Relaxed structures: ReRu

Films of ReRu with (11-20) faces were cut to different thicknesses. Each has the bulk's composition, and bare surfaces. Indices refer to the conventional cell of the ordered crystal (R-3m). On the cubic axes of the simpler crystal in which Ru and Re aren't told apart, (11-20) is of the type {110}. The in-plane lattice was held at the bulk's, and all atoms relaxed.

The (11-20) surface of ReRu (R-3m), 5.4 Å film, relaxed in PBEsol (VASP):
8
Lattice="4.6801 0 0 -1.5651 4.4187 0 0 0 17.0597" pbc="T T F"
Re 2.34 0 6.717
Ru -0.783 2.209 6.679
Ru 0 0 7.761
Re 1.558 2.209 7.798
Re 2.34 0 9.262
Ru -0.783 2.209 9.299
Re 1.558 2.209 10.343
Ru 0 0 10.381

The (11-20) surface of ReRu (R-3m), 6.8 Å film, relaxed in PBEsol (VASP):
10
Lattice="4.6801 0 0 -1.5651 4.4187 0 0 0 18.4129" pbc="T T F"
Ru -0.783 2.209 6.644
Re 2.34 0 6.687
Ru 0 0 7.804
Re 1.558 2.209 7.812
Re 2.34 0 9.206
Ru -0.783 2.209 9.206
Ru 0 0 10.609
Re 1.558 2.209 10.601
Re 2.34 0 11.726
Ru -0.783 2.209 11.769

The (11-20) surface of ReRu (R-3m), 8.1 Å film, relaxed in PBEsol (VASP):
12
Lattice="4.6801 0 0 -1.5651 4.4187 0 0 0 19.7661" pbc="T T F"
Ru -0.783 2.209 6.645
Re 2.34 0 6.706
Re 1.558 2.209 7.748
Ru 0 0 7.812
Re 2.34 0 9.206
Ru -0.783 2.209 9.2
Ru 0 0 10.566
Re 1.558 2.209 10.56
Re 2.34 0 12.019
Ru -0.783 2.209 11.954
Ru 0 0 13.122
Re 1.558 2.209 13.06

The (11-20) surface of ReRu (R-3m), 9.5 Å film, relaxed in PBEsol (VASP):
14
Lattice="4.6801 0 0 -1.5651 4.4187 0 0 0 21.1193" pbc="T T F"
Ru -0.783 2.209 6.637
Re 2.34 0 6.702
Ru 0 0 7.82
Re 1.558 2.209 7.78
Re 2.34 0 9.169
Ru -0.783 2.209 9.199
Ru 0 0 10.56
Re 1.558 2.209 10.56
Re 2.34 0 11.95
Ru -0.783 2.209 11.92
Ru 0 0 13.299
Re 1.558 2.209 13.339
Re 2.34 0 14.417
Ru -0.783 2.209 14.483
